Magnetic moments of Y3Ni2GeSi (Pbcm)

The starting structure is that of Y3Rh2Si2 (Pbcm), with Rh replaced by Ni, and the Si on one of its sites replaced by Ge.

Method
VASP relaxed the atoms and the lattice in PBE, with PBE PAW potentials (Si, Ni_pv, Ge_d, Y_sv), a 520 eV cutoff, Gaussian smearing of 0.1 eV and 5×4×2 k-points along the computed cell's own vectors. The spins are collinear and spin–orbit coupling is left out, so no moment has an orbital part. An atom's moment is the part within a sphere round it, so the atoms' moments needn't add up to the cell's.

Computing times, on virtual CPUs of a shared Intel Xeon server
Method | k-points | Work | Runs | Total CPU time
PBE (VASP) | 5×4×2 | 1 cell of 28 atoms, relaxed | 5 | 12 h
A total includes any relaxation, mostly from another method's geometry, and further runs for band edges, spin states, other properties or references, whose cells and meshes can differ.

The PBE formation energy is against the pure elements, each relaxed by the same method, and has no fitted corrections. In a test on known compounds, such values lay typically 0.05 eV per atom from measured enthalpies, and over 0.18 in one case of ten. It doesn't show whether the crystal is stable against other compounds.

Results
Property | Method and value
Net spin moment of the 28-atom cell | PBE gives 0.00 μB
Formation energy | PBE gives −0.724 eV/atom
Volume | PBE gives 19.34 Å³ per atom

In PBE the state given has no atom with a moment of 0.1 μB or more, and no gap or one of under 0.1 eV. Its spins started with sizes of 1.5 μB on Ni. The crystal was first relaxed from a start with parallel spins, and two other patterns of signs were then tried at that geometry. Both ended with much the same moments as the first. An order that wasn't tried may lie lower. The relaxation kept the symmetry of the atoms and their starting spins. Any distortions of under 0.02 Å were then averaged out.

Structure
The crystal is orthorhombic, Pbcm (No. 57), with a = 5.522 Å, b = 7.789 Å, c = 12.592 Å. These and the sites are of the conventional cell, and the computed one has 28 atoms.

Element | Site | Position | Spin moment in PBE (μB)
Si | 4d | 0.1560, 0.8986, 1/4 | 0.00
Ni | 8e | 0.6226, 0.4613, 0.0925 | 0.00
Ge | 4c | 0.3466, 1/4, 0 | 0.00
Y | 8e | 0.1366, 0.6053, 0.1031 | 0.00
Y | 4d | 0.3632, 0.2479, 1/4 | 0.00